Relaxed structures from a DFT study of Zn on Ta's site in LiTaO3 (R3c)

They can include metastable forms and reference structures, such as a clean host or a free molecule. Learned potentials proposed many of the starting structures, and made any amorphous part.

A periodic cell (Li16O48Ta15Zn, charge -3), relaxed in r2SCAN:
80
Lattice="5.1374 -8.8982 0 -5.1374 -8.8982 0 -5.1374 -2.9661 -9.201" pbc="T T T"
Li -5.156 -11.808 -9.196
Li -2.602 -7.463 -9.197
Li -7.642 -7.422 -9.193
Li 0 -11.859 -8.879
Ta -5.138 -14.832 -8.478
Ta -7.731 -10.377 -8.467
Ta -2.558 -10.403 -8.465
Ta -5.119 -5.912 -8.469
O -4.199 -19.436 -7.577
O -1.611 -11.717 -7.58
O -4.451 -4.442 -7.575
O -4.152 -16.164 -7.515
O -6.782 -15.011 -7.513
O -1.653 -15.049 -7.525
O -4.468 -13.307 -7.52
O -6.688 -11.704 -7.523
O -4.232 -10.577 -7.524
O -7.041 -8.838 -7.529
O -1.922 -8.834 -7.533
O -4.13 -7.277 -7.525
Li -5.136 -8.895 -6.913
Li -2.405 -13.302 -6.816
Li -0.036 -9.048 -6.814
Li -2.676 -4.341 -6.808
Ta -2.584 -16.308 -6.187
Ta -5.131 -11.886 -6.187
Ta -2.556 -7.405 -6.184
Zn 0.002 -11.86 -6.137
O -3.545 -17.644 -5.216
O -3.254 -14.812 -5.219
O -1.079 -13.285 -5.199
O -6.095 -13.208 -5.218
O -3.498 -12.043 -5.208
O -5.776 -10.336 -5.221
O -0.688 -10.23 -5.187
O -3.565 -8.735 -5.217
O -6.063 -7.619 -5.215
O -0.926 -7.578 -5.216
O -3.227 -5.903 -5.217
O -3.375 -3.191 -5.189
Li -0.005 -14.78 -4.621
Li -2.522 -10.391 -4.61
Li 2.536 -10.411 -4.62
Li 0.003 -5.931 -4.473
Ta -2.475 -13.339 -3.937
Ta -0.037 -8.983 -3.938
Ta -5.139 -8.899 -3.894
Ta -2.618 -4.369 -3.932
O -4.207 -13.565 -2.952
O 0.639 -7.378 -2.951
O -1.562 -5.766 -2.954
O -1.639 -17.991 -2.914
O -1.573 -14.69 -2.88
O 0.911 -13.548 -2.908
O -1.912 -11.808 -2.909
O -4.144 -10.22 -2.916
O 1.014 -10.237 -2.907
O -1.659 -9.086 -2.878
O -4.482 -7.375 -2.921
O -1.889 -2.916 -2.882
Li 0.003 -11.863 -2.297
Li -2.514 -7.36 -2.243
Li 2.5 -7.392 -2.239
Li 0.026 -3.031 -2.243
Ta 0 -5.934 -1.654
Ta -0.001 -14.847 -1.585
Ta -2.575 -10.372 -1.586
Ta 2.581 -10.38 -1.583
O -1.017 -7.252 -0.659
O 1.647 -6.156 -0.655
O -0.632 -4.402 -0.656
O -0.987 -16.154 -0.611
O -0.64 -13.3 -0.615
O -3.564 -11.727 -0.646
O 1.572 -11.703 -0.611
O -0.924 -10.585 -0.607
O -3.22 -8.863 -0.61
O 1.905 -8.846 -0.646
O -3.474 -6.119 -0.644
O -0.927 -1.679 -0.605

A periodic cell (Li16O48Ta15Zn, charge -1, atomic moments summing to 1.7 μB), relaxed in r2SCAN:
80
Lattice="5.1374 -8.8982 0 -5.1374 -8.8982 0 -5.1374 -2.9661 -9.201" pbc="T T T"
Li -5.145 -11.846 -9.18
Li -7.676 -7.413 -9.18
Li -2.573 -7.438 -9.182
Li 0.004 -11.865 -8.971
Ta -5.14 -14.833 -8.469
Ta -7.742 -10.381 -8.465
Ta -2.553 -10.416 -8.463
Ta -5.115 -5.903 -8.462
O -4.209 -19.454 -7.564
O -1.593 -11.716 -7.565
O -4.46 -4.426 -7.567
O -4.136 -16.147 -7.499
O -6.778 -15.036 -7.502
O -1.638 -15.035 -7.518
O -4.492 -13.3 -7.509
O -6.708 -11.696 -7.513
O -4.232 -10.584 -7.522
O -1.92 -8.856 -7.523
O -7.047 -8.832 -7.527
O -4.125 -7.273 -7.519
Li -5.136 -8.899 -6.888
Li -2.465 -13.314 -6.841
Li -0.012 -9 -6.843
Li -2.649 -4.382 -6.836
Zn 0.003 -11.867 -6.259
Ta -2.555 -16.324 -6.195
Ta -5.138 -11.855 -6.195
Ta -2.577 -7.43 -6.196
O -3.547 -17.625 -5.202
O -3.171 -14.763 -5.227
O -6.168 -13.165 -5.219
O -1.036 -13.227 -5.234
O -3.517 -12.057 -5.197
O -5.786 -10.324 -5.221
O -0.674 -10.275 -5.241
O -3.568 -8.75 -5.215
O -0.92 -7.664 -5.222
O -6.048 -7.615 -5.215
O -3.203 -5.913 -5.205
O -3.432 -3.181 -5.239
Li -2.551 -10.401 -4.597
Li 2.546 -10.388 -4.607
Li -5.124 -5.901 -4.624
Li 0.009 -5.934 -4.53
Ta -2.554 -13.327 -3.876
Ta -5.141 -8.9 -3.881
Ta 0.015 -8.913 -3.868
Ta -2.591 -4.453 -3.873
O -1.647 -17.997 -2.914
O -1.572 -14.662 -2.899
O -4.227 -13.559 -2.943
O 0.909 -13.535 -2.922
O -1.901 -11.807 -2.923
O -4.136 -10.219 -2.911
O 0.996 -10.241 -2.919
O -1.638 -9.101 -2.905
O -4.488 -7.366 -2.919
O 0.652 -7.352 -2.942
O -1.56 -5.781 -2.932
O -1.923 -2.921 -2.912
Li 0.002 -11.866 -2.252
Li -2.545 -7.405 -2.259
Li 2.547 -7.401 -2.259
Li 0.002 -2.993 -2.258
Ta -0.007 -14.847 -1.576
Ta -2.574 -10.375 -1.575
Ta 2.586 -10.387 -1.576
Ta 0.002 -5.93 -1.572
O -0.997 -16.154 -0.62
O -0.633 -13.299 -0.615
O -3.559 -11.724 -0.639
O 1.57 -11.699 -0.61
O -0.925 -10.588 -0.607
O -3.209 -8.851 -0.623
O 1.91 -8.849 -0.642
O -1.007 -7.256 -0.64
O -3.48 -6.12 -0.636
O 1.652 -6.146 -0.638
O -0.639 -4.393 -0.642
O -0.92 -1.688 -0.618

A periodic cell (Li16O48Ta15Zn, charge +1), relaxed in r2SCAN:
80
Lattice="5.1374 -8.8982 0 -5.1374 -8.8982 0 -5.1374 -2.9661 -9.201" pbc="T T T"
Li -7.668 -16.296 -9.162
Li -5.085 -11.922 -9.197
Li -0.088 -11.832 -9.19
Li -2.753 -16.414 -9.143
Ta -5.3 -6.232 -8.738
Ta -7.494 -10.398 -8.587
Ta -5.111 -14.838 -8.494
Ta -2.558 -10.389 -8.488
O -1.583 -11.777 -7.682
O -6.767 -15.045 -7.552
O -6.577 -11.729 -7.567
O -4.121 -16.188 -7.544
O -1.627 -15.036 -7.511
O -4.448 -13.321 -7.529
O -4.189 -10.567 -7.51
O -7.058 -8.875 -7.526
O -1.924 -8.839 -7.518
O -4.165 -7.207 -7.544
O -3.998 -19.727 -7.319
Li -2.546 -13.4 -7.007
Li -7.44 -13.366 -6.855
Li 0.002 -9.006 -6.765
Li -5.12 -8.889 -6.812
O -3.894 -3.196 -6.591
Ta -2.605 -16.312 -6.167
Ta -5.066 -11.861 -6.183
Ta -2.55 -7.395 -6.216
Zn -0.722 -11.799 -5.974
O -3.221 -5.758 -5.348
O -3.615 -17.633 -5.228
O -3.284 -14.82 -5.204
O -6.114 -13.17 -5.239
O -3.43 -12.061 -5.213
O -5.722 -10.342 -5.209
O -0.836 -10.14 -5.173
O -3.594 -8.665 -5.228
O -6.092 -7.645 -5.209
O -0.968 -7.538 -5.179
O -3.402 -2.942 -5.224
O -1.042 -13.418 -5.124
Li -5.149 -14.808 -4.669
Li -5.084 -5.97 -4.67
Li -2.504 -19.159 -4.587
Li -2.661 -10.313 -4.485
Ta -2.483 -13.398 -3.909
Ta -0.075 -8.987 -3.918
Ta -5.133 -8.868 -3.886
Ta -2.575 -4.495 -3.905
O -1.594 -5.797 -2.962
O -1.963 -2.913 -2.986
O -1.636 -18.031 -2.926
O 0.931 -13.572 -2.921
O -4.274 -13.544 -2.932
O -1.969 -11.852 -2.864
O -4.112 -10.196 -2.93
O 0.978 -10.227 -2.903
O 0.691 -7.382 -2.95
O -4.474 -7.346 -2.935
O -1.618 -14.724 -2.827
O -1.662 -9.082 -2.816
Li -5.145 -11.824 -2.743
Li -0.016 -11.886 -2.283
Li 2.608 -7.491 -2.263
Li -2.582 -7.416 -2.316
Ta 0.134 -6.019 -1.77
Ta -0.023 -14.844 -1.588
Ta 2.55 -10.392 -1.603
Ta -2.579 -10.387 -1.549
O 1.921 -8.841 -0.675
O -0.958 -7.316 -0.689
O -1.01 -16.164 -0.625
O -0.618 -13.303 -0.629
O 1.579 -11.727 -0.629
O -0.924 -10.61 -0.608
O 1.632 -6.108 -0.623
O -0.826 -4.567 -0.645
O -0.938 -1.723 -0.575
O -3.627 -11.674 -0.523
O -3.25 -8.903 -0.528
O -3.543 -6.238 -0.532

A periodic cell (Li16O48Ta15Zn, charge +3), relaxed in r2SCAN:
80
Lattice="5.1374 -8.8982 0 -5.1374 -8.8982 0 -5.1374 -2.9661 -9.201" pbc="T T T"
Li -5.143 -11.907 -9.164
Li -2.567 -16.291 -9.133
Li -2.6 -7.418 -9.129
Ta -5.167 -14.851 -8.512
Ta -7.686 -10.392 -8.495
Ta -2.625 -10.417 -8.477
Ta -5.112 -5.87 -8.446
O -4.209 -19.178 -7.595
O -1.614 -15.011 -7.471
O -4.618 -13.32 -7.451
O -1.904 -11.868 -7.504
O -4.313 -10.589 -7.515
O -1.93 -8.947 -7.453
O -7.029 -8.821 -7.518
O -4.112 -7.256 -7.496
O -4.12 -16.062 -7.43
O -6.744 -15.103 -7.43
O -6.805 -11.704 -7.44
O -4.416 -4.449 -7.428
Zn -0.118 -11.705 -7.135
Li -5.126 -17.644 -6.898
Li -2.737 -13.464 -6.942
Li -5.139 -8.883 -6.947
Li -2.547 -4.52 -6.872
Ta -2.481 -16.337 -6.211
Ta -5.175 -11.817 -6.19
Ta -2.62 -7.488 -6.18
Li -5.144 -14.856 -5.559
O -3.565 -17.589 -5.176
O -3.096 -14.696 -5.244
O -6.254 -13.161 -5.211
O -3.545 -12.107 -5.168
O -0.452 -10.866 -5.239
O -5.851 -10.337 -5.182
O -3.569 -8.816 -5.188
O -0.902 -7.762 -5.242
O -6.019 -7.61 -5.186
O -3.185 -5.941 -5.152
O 1.486 -11.934 -5.009
O 0.171 -11.941 -4.71
Li -2.575 -10.466 -4.513
Li 2.573 -10.261 -4.471
Li -5.029 -6.092 -4.394
Ta -5.142 -8.941 -3.906
Ta -2.83 -13.387 -3.77
Ta 0.101 -8.707 -3.787
Ta -2.468 -4.62 -3.774
O -1.57 -14.6 -2.965
O -1.958 -11.848 -2.978
O -1.585 -9.176 -2.983
O -1.615 -18.04 -2.857
O 0.925 -13.61 -2.92
O 1.019 -10.19 -2.935
O -4.55 -7.421 -2.85
O -1.974 -2.984 -2.883
O -4.359 -13.486 -2.786
O -4.156 -10.207 -2.843
O 0.736 -7.298 -2.815
O -1.587 -5.906 -2.789
Li -0.012 -11.879 -2.31
Li -2.611 -7.53 -2.273
Li -2.496 -16.318 -2.233
Li -0.073 -2.897 -2.175
Ta -0.032 -14.815 -1.564
Ta -2.541 -10.423 -1.596
Ta 2.522 -10.406 -1.563
Ta -0.039 -5.918 -1.428
Li -5.13 -8.902 -1.005
O -3.167 -8.846 -0.66
O -1.058 -16.16 -0.635
O -0.695 -13.308 -0.588
O -3.558 -11.701 -0.595
O 1.55 -11.728 -0.586
O -0.908 -10.601 -0.617
O 1.87 -8.86 -0.633
O -0.979 -7.309 -0.558
O -3.511 -6.114 -0.607
O -0.929 -1.705 -0.612
O 1.628 -6.108 -0.547
O -0.68 -4.405 -0.528

A periodic cell (Li16O48Ta15Zn, charge -2, atomic moments summing to 0.9 μB), relaxed in r2SCAN:
80
Lattice="5.1374 -8.8982 0 -5.1374 -8.8982 0 -5.1374 -2.9661 -9.201" pbc="T T T"
Li -5.149 -11.84 -9.19
Li -7.656 -7.419 -9.184
Li -2.586 -7.443 -9.184
Li 0.009 -11.878 -8.92
Ta -5.138 -14.836 -8.475
Ta -7.733 -10.385 -8.472
Ta -2.55 -10.407 -8.458
Ta -5.113 -5.924 -8.479
O -4.206 -19.462 -7.554
O -4.451 -4.45 -7.586
O -4.144 -16.163 -7.513
O -1.645 -15.055 -7.53
O -6.784 -15.026 -7.514
O -4.482 -13.307 -7.513
O -6.7 -11.702 -7.517
O -1.577 -11.716 -7.54
O -4.222 -10.584 -7.517
O -1.915 -8.852 -7.518
O -7.046 -8.848 -7.526
O -4.122 -7.284 -7.525
Li -5.134 -8.894 -6.9
Li -2.423 -13.328 -6.826
Li -0.028 -9.033 -6.801
Li -2.669 -4.357 -6.828
Ta -2.574 -16.316 -6.194
Ta -5.128 -11.874 -6.188
Zn -0.01 -11.852 -6.183
Ta -2.556 -7.412 -6.18
O -3.548 -17.632 -5.21
O -3.21 -14.786 -5.232
O -6.142 -13.181 -5.218
O -1.042 -13.241 -5.207
O -3.505 -12.05 -5.2
O -5.784 -10.331 -5.224
O -0.672 -10.231 -5.188
O -3.565 -8.739 -5.213
O -6.055 -7.621 -5.218
O -0.925 -7.57 -5.21
O -3.231 -5.901 -5.209
O -3.433 -3.198 -5.228
Li -0.007 -14.798 -4.643
Li -2.527 -10.383 -4.601
Li 2.528 -10.396 -4.623
Li 0.022 -5.926 -4.498
Ta -2.499 -13.334 -3.914
Ta -0.043 -8.974 -3.932
Ta -5.138 -8.902 -3.886
Ta -2.608 -4.433 -3.891
O -4.208 -13.565 -2.956
O -1.64 -17.995 -2.912
O -1.572 -14.688 -2.891
O 0.906 -13.543 -2.906
O -1.908 -11.81 -2.909
O -4.141 -10.226 -2.919
O 1.008 -10.224 -2.897
O -1.662 -9.09 -2.88
O -4.486 -7.373 -2.917
O 0.637 -7.364 -2.945
O -1.572 -5.764 -2.935
O -1.918 -2.918 -2.915
Li 0.002 -11.854 -2.266
Li 2.518 -7.407 -2.258
Li 0.014 -3.016 -2.253
Li -2.533 -7.389 -2.237
Ta -0.01 -14.856 -1.578
Ta -2.576 -10.374 -1.582
Ta 2.579 -10.386 -1.582
Ta 0.018 -5.956 -1.624
O -3.562 -11.737 -0.654
O -0.632 -4.417 -0.66
O -0.992 -16.162 -0.606
O -0.642 -13.307 -0.613
O 1.568 -11.708 -0.613
O -0.926 -10.592 -0.607
O -3.22 -8.861 -0.61
O 1.926 -8.857 -0.616
O -1.01 -7.259 -0.644
O 1.657 -6.157 -0.634
O -3.484 -6.128 -0.633
O -0.924 -1.699 -0.621

A periodic cell (Li16O48Ta15Zn, atomic moments summing to 0.8 μB), relaxed in r2SCAN:
80
Lattice="5.1374 -8.8982 0 -5.1374 -8.8982 0 -5.1374 -2.9661 -9.201" pbc="T T T"
Li -5.14 -11.925 -9.173
Li -7.658 -7.399 -9.198
Li -5.154 -3.034 -9.192
Li -2.591 -7.415 -9.144
Ta -5.163 -14.859 -8.491
Ta -2.609 -10.388 -8.501
Ta -5.111 -5.904 -8.494
Ta -7.751 -10.387 -8.435
O -1.779 -11.831 -7.653
O -4.242 -19.314 -7.578
O -1.643 -15.031 -7.55
O -4.499 -4.39 -7.632
O -4.126 -16.103 -7.477
O -6.809 -15.049 -7.537
O -4.567 -13.283 -7.532
O -4.272 -10.583 -7.522
O -1.933 -8.886 -7.506
O -7.032 -8.838 -7.507
O -4.122 -7.25 -7.517
O -6.794 -11.717 -7.406
Li -2.677 -13.408 -7.036
Li -5.117 -8.878 -6.894
Li -2.673 -4.489 -6.946
Li -0.009 -8.848 -6.811
Zn -0.279 -11.527 -6.552
Ta -2.503 -16.318 -6.208
Ta -5.163 -11.858 -6.195
Ta -2.566 -7.427 -6.184
O -3.022 -14.657 -5.262
O -3.539 -17.552 -5.193
O -6.158 -13.168 -5.163
O -3.456 -12.087 -5.237
O -5.788 -10.336 -5.209
O -0.712 -10.157 -5.205
O -3.566 -8.743 -5.209
O -6.013 -7.608 -5.218
O -0.911 -7.545 -5.236
O -3.175 -5.888 -5.191
O 0.127 -12.834 -5.106
O 1.339 -12.237 -5.013
Li -2.537 -10.389 -4.604
Li 0.063 -6.017 -4.569
Li 2.565 -10.268 -4.481
Li -5.029 -6.003 -4.448
Ta -5.131 -8.917 -3.88
Ta -0.059 -8.943 -3.935
Ta -2.737 -13.329 -3.793
Ta -2.473 -4.583 -3.775
O -1.52 -14.58 -2.982
O -1.897 -11.803 -2.986
O 1.013 -10.235 -2.963
O 0.646 -7.299 -2.953
O -1.957 -2.935 -2.963
O -1.654 -18.013 -2.943
O -4.305 -13.513 -2.903
O -4.137 -10.232 -2.914
O -1.654 -9.072 -2.863
O -4.508 -7.378 -2.907
O 1.001 -13.604 -2.819
O -1.578 -5.906 -2.839
Li 0.018 -11.886 -2.33
Li 2.541 -7.425 -2.322
Li -2.612 -7.475 -2.187
Li -0.069 -2.942 -2.173
Ta -2.563 -10.375 -1.591
Ta 2.527 -10.371 -1.595
Ta 0.007 -14.855 -1.55
Ta -0.009 -6.051 -1.516
O -3.566 -11.73 -0.664
O 1.859 -8.834 -0.692
O -0.642 -4.452 -0.65
O -0.939 -1.731 -0.689
O -1.021 -16.179 -0.633
O -0.656 -13.326 -0.593
O 1.552 -11.697 -0.612
O -0.927 -10.61 -0.627
O -3.202 -8.862 -0.6
O -3.467 -6.152 -0.624
O 1.68 -6.12 -0.641
O -0.97 -7.329 -0.539

A periodic cell (Li16O48Ta15Zn, charge +2, atomic moments summing to 0.9 μB), relaxed in r2SCAN:
80
Lattice="5.1374 -8.8982 0 -5.1374 -8.8982 0 -5.1374 -2.9661 -9.201" pbc="T T T"
Li -5.155 -11.886 -9.161
Li -2.554 -16.301 -9.148
Li -2.591 -7.453 -9.139
Ta -5.164 -14.852 -8.509
Ta -7.743 -10.374 -8.476
Ta -2.595 -10.439 -8.466
Ta -5.104 -5.901 -8.452
O -4.215 -19.175 -7.574
O -1.614 -15.006 -7.472
O -4.608 -13.321 -7.456
O -1.852 -11.831 -7.475
O -4.301 -10.601 -7.516
O -1.928 -8.931 -7.472
O -7.038 -8.806 -7.52
O -4.114 -7.302 -7.505
O -4.128 -16.069 -7.421
O -6.74 -15.107 -7.429
O -6.807 -11.69 -7.438
O -4.364 -4.538 -7.418
Zn -0.029 -11.79 -7.139
Li -2.721 -13.433 -6.955
Li -5.145 -8.903 -6.972
Li -5.14 -17.671 -6.894
Li -2.525 -4.524 -6.875
Ta -2.485 -16.333 -6.2
Ta -5.188 -11.818 -6.2
Ta -2.626 -7.495 -6.191
Li -5.152 -14.856 -5.547
O -3.091 -14.68 -5.252
O -3.545 -17.566 -5.151
O -6.264 -13.161 -5.227
O -3.548 -12.106 -5.17
O -5.849 -10.332 -5.184
O -3.565 -8.825 -5.184
O -0.908 -7.78 -5.244
O -6.011 -7.61 -5.188
O -3.182 -5.946 -5.164
O 1.421 -11.896 -5.063
O -0.491 -10.696 -5.144
O 0.108 -11.843 -4.699
Li -2.564 -10.47 -4.516
Li 2.564 -10.268 -4.475
Li -5.025 -6.084 -4.395
Ta -5.143 -8.941 -3.902
Ta -2.837 -13.385 -3.76
Ta 0.079 -8.745 -3.794
Ta -2.479 -4.603 -3.788
O -1.572 -14.599 -2.972
O 0.908 -13.61 -2.954
O -1.971 -11.839 -2.965
O -1.61 -18.036 -2.852
O 1.028 -10.186 -2.909
O -1.599 -9.152 -2.938
O -4.542 -7.417 -2.863
O -1.972 -2.979 -2.897
O -4.362 -13.493 -2.795
O -4.16 -10.21 -2.842
O 0.725 -7.319 -2.83
O -1.593 -5.888 -2.811
Li -0.016 -11.884 -2.332
Li -2.608 -7.498 -2.232
Li 2.63 -7.409 -2.213
Li -0.08 -2.916 -2.166
Ta -0.003 -14.817 -1.564
Ta -2.552 -10.415 -1.581
Ta 2.529 -10.407 -1.559
Ta -0.03 -5.952 -1.448
Li -5.143 -8.906 -0.996
O -3.481 -6.105 -0.654
O -1.045 -16.159 -0.639
O -0.678 -13.307 -0.596
O -3.555 -11.722 -0.6
O 1.553 -11.737 -0.586
O -0.914 -10.601 -0.606
O -3.196 -8.852 -0.636
O 1.88 -8.87 -0.626
O -0.992 -7.306 -0.562
O 1.635 -6.127 -0.565
O -0.922 -1.715 -0.609
O -0.678 -4.423 -0.544

A periodic cell (Li38O114Ta37Zn, charge -3), relaxed in r2SCAN:
190
Lattice="7.706 10.3812 4.6005 12.8434 -1.483 -4.6005 -5.1374 11.8642 -4.6005" pbc="T T T"
Li 7.706 10.383 -8.902
O 8.389 8.91 -7.569
O 6.094 10.527 -7.57
O 8.64 11.707 -7.569
Li 5.275 8.934 -6.819
Li 10.179 8.991 -6.818
Li 7.675 13.218 -6.821
Ta 10.271 5.939 -6.183
Ta 2.581 10.381 -6.183
Ta 10.272 14.821 -6.183
Zn 7.708 10.382 -6.139
O 12.206 3.008 -5.23
O 9.271 4.602 -5.23
O 6.773 5.726 -5.232
O 11.924 5.713 -5.231
O 4.444 7.432 -5.206
O 9.637 7.435 -5.196
O 6.631 8.97 -5.185
O 11.894 9.029 -5.206
O 1.558 9.065 -5.23
O -0.927 10.173 -5.23
O 4.191 10.185 -5.195
O 9.467 10.155 -5.184
O 1.922 11.918 -5.232
O 12.206 11.9 -5.232
O 7.023 12.018 -5.184
O 4.144 13.518 -5.231
O 9.295 13.525 -5.196
O 11.931 14.624 -5.232
O 6.786 14.682 -5.206
O 9.643 16.367 -5.231
O 11.845 17.963 -5.229
Li 10.281 2.958 -4.56
Li 7.702 7.447 -4.62
Li 10.251 11.843 -4.617
Li -0.006 11.863 -4.56
Li 5.17 11.854 -4.615
Li 12.849 16.32 -4.559
Li 2.567 7.436 -4.547
Li 12.828 7.4 -4.547
Li 7.728 16.305 -4.547
Ta 10.296 -0.034 -3.852
Ta 12.876 4.445 -3.896
Ta 7.704 4.455 -3.888
Ta -0.018 8.872 -3.896
Ta 5.233 8.899 -3.935
Ta 10.228 8.979 -3.935
Ta -2.607 13.346 -3.851
Ta 2.577 13.347 -3.888
Ta 7.66 13.265 -3.935
Ta 12.841 13.34 -3.888
Ta 10.263 17.825 -3.896
Ta 15.433 17.83 -3.851
O 8.607 -0.197 -2.929
O 5.799 1.535 -2.93
O 10.914 1.543 -2.923
O 3.579 3.121 -2.931
O 8.705 3.136 -2.928
O 13.849 3.114 -2.922
O 6.057 4.249 -2.934
O 11.205 4.247 -2.938
O 3.213 5.957 -2.908
O 8.353 5.979 -2.923
O 13.506 5.972 -2.926
O 6.122 7.55 -2.873
O 0.989 7.565 -2.925
O 11.312 7.571 -2.926
O -1.658 8.696 -2.922
O 3.471 8.665 -2.926
O 8.626 8.69 -2.902
O 13.786 8.702 -2.908
O 0.646 10.42 -2.939
O 5.783 10.432 -2.902
O 10.953 10.425 -2.874
O 16.059 10.437 -2.933
O -1.551 12.024 -2.922
O 3.572 12.023 -2.922
O 8.714 12.023 -2.902
O 13.843 12.018 -2.934
O 0.934 13.14 -2.929
O 11.197 13.142 -2.923
O 6.047 13.17 -2.874
O 16.323 13.152 -2.929
O -1.903 14.892 -2.93
O 3.221 14.877 -2.935
O 8.339 14.909 -2.926
O 13.483 14.867 -2.93
O 16.419 16.449 -2.928
O 1 16.457 -2.929
O 6.123 16.486 -2.907
O 11.271 16.477 -2.937
O 3.484 17.587 -2.932
O 8.627 17.609 -2.925
O 13.759 17.577 -2.922
O 10.93 19.335 -2.923
Li 7.718 1.489 -2.27
Li 0.008 5.926 -2.26
Li 5.134 5.921 -2.254
Li 10.285 5.95 -2.294
Li 15.414 5.939 -2.259
Li 2.581 10.362 -2.295
Li 7.707 10.381 -2.292
Li 12.855 10.382 -2.254
Li 0.001 14.816 -2.27
Li 5.131 14.838 -2.254
Li 10.255 14.828 -2.294
Li 15.401 14.836 -2.27
Li 7.699 19.276 -2.26
Ta 0.009 2.955 -1.575
Ta 5.137 2.954 -1.577
Ta 10.301 2.975 -1.589
Ta 7.703 7.415 -1.59
Ta 12.795 7.421 -1.616
Ta 17.988 7.426 -1.574
Ta 2.601 7.454 -1.616
Ta -0.002 11.836 -1.589
Ta 5.142 11.867 -1.589
Ta 10.278 11.859 -1.589
Ta 15.425 11.867 -1.577
Ta 2.561 16.32 -1.577
Ta 7.727 16.267 -1.616
Ta 12.823 16.329 -1.589
Ta 5.126 20.761 -1.574
O 1.673 2.77 -0.65
O 17.317 8.962 -0.651
O 4.134 19.413 -0.65
O 1.938 0.047 -0.625
O 4.156 1.637 -0.643
O 6.797 2.767 -0.63
O 4.501 4.501 -0.631
O 9.625 4.509 -0.636
O 1.567 6.099 -0.633
O 6.718 6.083 -0.607
O 11.847 6.083 -0.615
O 4.221 7.206 -0.615
O 9.356 7.212 -0.622
O 14.487 7.205 -0.634
O 1.916 8.947 -0.617
O 7.062 8.944 -0.613
O 12.202 8.95 -0.616
O 4.14 10.538 -0.621
O 9.276 10.541 -0.612
O 14.404 10.544 -0.63
O 19.544 10.551 -0.625
O 1.663 11.658 -0.636
O 6.786 11.66 -0.613
O 11.925 11.673 -0.608
O 17.057 11.677 -0.644
O 4.481 13.388 -0.609
O 9.628 13.394 -0.622
O 14.758 13.4 -0.63
O 1.569 14.977 -0.629
O 6.701 14.989 -0.614
O 11.836 14.977 -0.635
O 4.219 16.099 -0.631
O 9.361 16.115 -0.616
O 1.911 17.83 -0.644
O 7.07 17.841 -0.634
O 1.643 20.546 -0.625
Li 7.715 4.444 0.036
Li 2.583 4.456 0.023
Li 5.137 8.897 0.035
Li 10.278 8.896 0.035
Li 15.401 8.904 0.023
Li 2.564 13.342 0.036
Li 7.709 13.348 0.035
Li 12.845 13.354 0.035
Li 5.139 17.781 0.023
Ta 5.142 5.932 0.721
Ta 10.273 5.933 0.712
Ta 2.572 10.383 0.712
Ta 7.707 10.38 0.719
Ta 12.842 10.383 0.721
Ta 5.137 14.826 0.721
Ta 10.277 14.827 0.712
O 3.494 5.735 1.675
O 5.789 7.465 1.674
O 10.918 7.471 1.664
O 3.581 9.056 1.666
O 8.704 9.053 1.678
O 13.838 9.057 1.676
O 6.058 10.182 1.677
O 11.192 10.178 1.674
O 8.36 11.909 1.677
O 6.141 13.501 1.675
O 8.623 14.617 1.665
O 5.79 16.354 1.674
Li 7.704 7.404 2.357
Li 5.132 11.871 2.357
Li 10.286 11.866 2.356
